Relaxed structures: Cr2Ir

In Cr2Ir, every Ir atom was replaced by Co, Ni, Zr or Pt. Each began in the structure of Cr2Ir, and the atoms and the lattice relaxed within its symmetry.

Cr2Ir (Fd-3m), relaxed in AM05 (VASP):
{"group": "Fd-3m", "origin": 2, "cell": {"a": 6.59}, "sites": [["Cr", "16c", 0, 0, 0], ["Ir", "8b", 0.125, 0.125, 0.625]]}

Cr2Ir (Fd-3m), relaxed in optPBE-vdW (VASP):
{"group": "Fd-3m", "origin": 2, "cell": {"a": 6.694}, "sites": [["Cr", "16c", 0, 0, 0], ["Ir", "8b", 0.125, 0.125, 0.625]]}

Cr2Ir (Fd-3m), relaxed in LDA (SIESTA):
{"group": "Fd-3m", "origin": 2, "cell": {"a": 6.563}, "sites": [["Cr", "16c", 0, 0, 0], ["Ir", "8b", 0.125, 0.125, 0.625]]}

Cr2Co (Fd-3m), relaxed in PBEsol (our DFT code):
{"group": "Fd-3m", "origin": 2, "cell": {"a": 6.433}, "sites": [["Co", "8b", 0.125, 0.125, 0.625], ["Cr", "16c", 0, 0, 0]]}

Cr2Co (Fd-3m), relaxed in AM05 (VASP):
{"group": "Fd-3m", "origin": 2, "cell": {"a": 6.423}, "sites": [["Co", "8b", 0.125, 0.125, 0.625], ["Cr", "16c", 0, 0, 0]]}

Cr2Co (Fd-3m), relaxed in optPBE-vdW (VASP):
{"group": "Fd-3m", "origin": 2, "cell": {"a": 6.526}, "sites": [["Co", "8b", 0.125, 0.125, 0.625], ["Cr", "16c", 0, 0, 0]]}

Cr2Ni (Fd-3m), relaxed in PBEsol (our DFT code):
{"group": "Fd-3m", "origin": 2, "cell": {"a": 6.47}, "sites": [["Cr", "16c", 0, 0, 0], ["Ni", "8b", 0.125, 0.125, 0.625]]}

Cr2Ni (Fd-3m), relaxed in AM05 (VASP):
{"group": "Fd-3m", "origin": 2, "cell": {"a": 6.461}, "sites": [["Cr", "16c", 0, 0, 0], ["Ni", "8b", 0.125, 0.125, 0.625]]}

Cr2Ni (Fd-3m), relaxed in optPBE-vdW (VASP):
{"group": "Fd-3m", "origin": 2, "cell": {"a": 6.568}, "sites": [["Cr", "16c", 0, 0, 0], ["Ni", "8b", 0.125, 0.125, 0.625]]}

Cr2Ni (Fd-3m), relaxed in r2SCAN (VASP):
{"group": "Fd-3m", "origin": 2, "cell": {"a": 6.48}, "sites": [["Cr", "16c", 0, 0, 0], ["Ni", "8b", 0.125, 0.125, 0.625]]}

Cr2Ni (Fd-3m), relaxed in HSE06 (our DFT code):
{"group": "Fd-3m", "origin": 2, "cell": {"a": 6.466}, "sites": [["Cr", "16c", 0, 0, 0], ["Ni", "8b", 0.125, 0.125, 0.625]]}

Cr2Zr (Fd-3m), relaxed in PBEsol (our DFT code):
{"group": "Fd-3m", "origin": 2, "cell": {"a": 7.051}, "sites": [["Cr", "16c", 0, 0, 0], ["Zr", "8b", 0.125, 0.125, 0.625]]}

Cr2Zr (Fd-3m), relaxed in AM05 (VASP):
{"group": "Fd-3m", "origin": 2, "cell": {"a": 7.043}, "sites": [["Cr", "16c", 0, 0, 0], ["Zr", "8b", 0.125, 0.125, 0.625]]}

Cr2Zr (Fd-3m), relaxed in optPBE-vdW (VASP):
{"group": "Fd-3m", "origin": 2, "cell": {"a": 7.138}, "sites": [["Cr", "16c", 0, 0, 0], ["Zr", "8b", 0.125, 0.125, 0.625]]}

Cr2Zr (Fd-3m), relaxed in HSE06 (our DFT code):
{"group": "Fd-3m", "origin": 2, "cell": {"a": 7.065}, "sites": [["Cr", "16c", 0, 0, 0], ["Zr", "8b", 0.125, 0.125, 0.625]]}

Cr2Pt (Fd-3m), relaxed in AM05 (VASP):
{"group": "Fd-3m", "origin": 2, "cell": {"a": 6.654}, "sites": [["Cr", "16c", 0, 0, 0], ["Pt", "8b", 0.125, 0.125, 0.625]]}

Cr2Pt (Fd-3m), relaxed in optPBE-vdW (VASP):
{"group": "Fd-3m", "origin": 2, "cell": {"a": 6.767}, "sites": [["Cr", "16c", 0, 0, 0], ["Pt", "8b", 0.125, 0.125, 0.625]]}

Cr2Pt (Fd-3m), relaxed in r2SCAN (VASP):
{"group": "Fd-3m", "origin": 2, "cell": {"a": 6.692}, "sites": [["Cr", "16c", 0, 0, 0], ["Pt", "8b", 0.125, 0.125, 0.625]]}

Cr2Pt (Fd-3m), relaxed in HSE06 (our DFT code):
{"group": "Fd-3m", "origin": 2, "cell": {"a": 6.671}, "sites": [["Cr", "16c", 0, 0, 0], ["Pt", "8b", 0.125, 0.125, 0.625]]}

Cr2Pt (Fd-3m), relaxed in LDA (SIESTA):
{"group": "Fd-3m", "origin": 2, "cell": {"a": 6.625}, "sites": [["Cr", "16c", 0, 0, 0], ["Pt", "8b", 0.125, 0.125, 0.625]]}

Cr2Ni (Fd-3m), held on the lattice of Cr2Ir, spin-polarized, relaxed in PBEsol (our DFT code):
{"group": "Fd-3m", "origin": 2, "cell": {"a": 6.603}, "sites": [["Cr", "16c", 0, 0, 0], ["Ni", "8b", 0.125, 0.125, 0.625]]}

Cr2Ni (Fd-3m), held on the lattice of Cr2Ir, spin-polarized, relaxed in AM05 (VASP):
{"group": "Fd-3m", "origin": 2, "cell": {"a": 6.59}, "sites": [["Cr", "16c", 0, 0, 0], ["Ni", "8b", 0.125, 0.125, 0.625]]}

Cr2Ni (Fd-3m), held on the lattice of Cr2Ir, spin-polarized, relaxed in optPBE-vdW (VASP):
{"group": "Fd-3m", "origin": 2, "cell": {"a": 6.694}, "sites": [["Cr", "16c", 0, 0, 0], ["Ni", "8b", 0.125, 0.125, 0.625]]}

Cr2Ni (Fd-3m), held on the lattice of Cr2Ir, spin-polarized, relaxed in r2SCAN (VASP):
{"group": "Fd-3m", "origin": 2, "cell": {"a": 6.624}, "sites": [["Cr", "16c", 0, 0, 0], ["Ni", "8b", 0.125, 0.125, 0.625]]}

Cr2Ni (Fd-3m), held on the lattice of Cr2Ir, spin-polarized, relaxed in HSE06 (our DFT code) (doubtful):
{"group": "Fd-3m", "origin": 2, "cell": {"a": 6.597}, "sites": [["Cr", "16c", 0, 0, 0], ["Ni", "8b", 0.125, 0.125, 0.625]]}
